Relaxed structures: MnO2

In MnO2, every Mn atom was replaced by Ti, V or Mo. Each began in the structure of MnO2, and the atoms and the lattice relaxed within its symmetry.

TiO2 (Fd-3m), unstable to distortion according to a learned potential, relaxed in r2SCAN (VASP):
{"group": "Fd-3m", "origin": 2, "cell": {"a": 8.375}, "sites": [["O", "32e", 0.0158, 0.0158, 0.7342], ["Ti", "16d", 0, 0, 0.5]]}

TiO2 (Fd-3m), unstable to distortion according to a learned potential, relaxed in PBEsol (VASP):
{"group": "Fd-3m", "origin": 2, "cell": {"a": 8.335}, "sites": [["O", "32e", 0.0154, 0.0154, 0.7346], ["Ti", "16d", 0, 0, 0.5]]}

VO2 (Fd-3m), spin-polarized, unstable to distortion according to a learned potential, relaxed in r2SCAN (VASP):
{"group": "Fd-3m", "origin": 2, "cell": {"a": 8.142}, "sites": [["O", "32e", 0.0137, 0.0137, 0.7363], ["V", "16d", 0, 0, 0.5]]}

VO2 (Fd-3m), spin-polarized, unstable to distortion according to a learned potential, relaxed in PBEsol (VASP) (doubtful):
{"group": "Fd-3m", "origin": 2, "cell": {"a": 8.028}, "sites": [["O", "32e", 0.0118, 0.0118, 0.7382], ["V", "16d", 0, 0, 0.5]]}

MoO2 (Fd-3m), relaxed in r2SCAN (VASP):
{"group": "Fd-3m", "origin": 2, "cell": {"a": 8.206}, "sites": [["Mo", "16d", 0, 0, 0.5], ["O", "32e", 0.0011, 0.0011, 0.7489]]}

MoO2 (Fd-3m), relaxed in PBEsol (VASP):
{"group": "Fd-3m", "origin": 2, "cell": {"a": 8.129}, "sites": [["Mo", "16d", 0, 0, 0.5], ["O", "32e", 0.0005, 0.0005, 0.2495]]}

MoO2 (Fd-3m), held on the lattice of MnO2, relaxed in r2SCAN (VASP):
{"group": "Fd-3m", "origin": 2, "cell": {"a": 8.045}, "sites": [["Mo", "16d", 0, 0, 0.5], ["O", "32e", 0.0025, 0.0025, 0.2475]]}

MoO2 (Fd-3m), held on the lattice of MnO2, relaxed in PBEsol (VASP):
{"group": "Fd-3m", "origin": 2, "cell": {"a": 8.021}, "sites": [["Mo", "16d", 0, 0, 0.5], ["O", "32e", 0.0029, 0.0029, 0.2471]]}
